Relaxed structures: Mn3Fe6CoPt2

One point defect at a time was put into Mn3Fe6CoPt2: Mn vacancy (site 1 of 3); Co-on-Pt antisite (next to 10 Fe and 2 Mn). The perfect cell has 48 atoms. Its lattice was held, and the atoms relaxed.

Mn3Fe6CoPt2 (Pmm2), spin-polarized, relaxed in PBEsol (doubtful):
{"group": "Pmm2", "cell": {"a": 3.576, "b": 3.581, "c": 10.879}, "sites": [["Co", "1d", 0.5, 0.5, 0.8322], ["Fe", "1a", 0, 0, 0.5024], ["Fe", "1b", 0, 0.5, 0.6771], ["Fe", "1b", 0, 0.5, 0.9861], ["Fe", "1c", 0.5, 0, 0.3348], ["Fe", "1c", 0.5, 0, 0.6763], ["Fe", "1c", 0.5, 0, 0.9866], ["Mn", "1a", 0, 0, 0.1711], ["Mn", "1a", 0, 0, 0.8321], ["Mn", "1b", 0, 0.5, 0.3341], ["Pt", "1d", 0.5, 0.5, 0.1651], ["Pt", "1d", 0.5, 0.5, 0.5021]]}

A neutral Mn vacancy (site 1 of 3) in Mn3Fe6CoPt2 (Pmm2), 48-atom cell, spin-polarized, relaxed in PBEsol (doubtful):
{"group": "Fmm2", "cell": {"a": 7.162, "b": 14.305, "c": 21.759}, "sites": [["Co", "16e", 0.2474, 0.1263, 0.9158], ["Fe", "4a", 0, 0, 0.2528], ["Fe", "4a", 0, 0, 0.7518], ["Fe", "8b", 0.25, 0.25, 0.3381], ["Fe", "8b", 0.25, 0.25, 0.4934], ["Fe", "8c", 0, 0.1237, 0.8376], ["Fe", "8c", 0, 0.1239, 0.9939], ["Fe", "8c", 0, 0.1239, 0.3411], ["Fe", "8c", 0, 0.1239, 0.4905], ["Fe", "8c", 0, 0.125, 0.1672], ["Fe", "8c", 0, 0.125, 0.6678], ["Fe", "8c", 0, 0.2497, 0.7516], ["Fe", "8d", 0.2436, 0, 0.3418], ["Fe", "8d", 0.244, 0, 0.49], ["Mn", "4a", 0, 0, 0.085], ["Mn", "4a", 0, 0, 0.5844], ["Mn", "4a", 0, 0, 0.9159], ["Mn", "8b", 0.25, 0.25, 0.1672], ["Mn", "8c", 0, 0.2485, 0.9159], ["Mn", "8c", 0, 0.2496, 0.0853], ["Mn", "8d", 0.2499, 0, 0.6671], ["Pt", "16e", 0.2486, 0.1246, 0.2514], ["Pt", "16e", 0.2487, 0.1247, 0.5821]]}
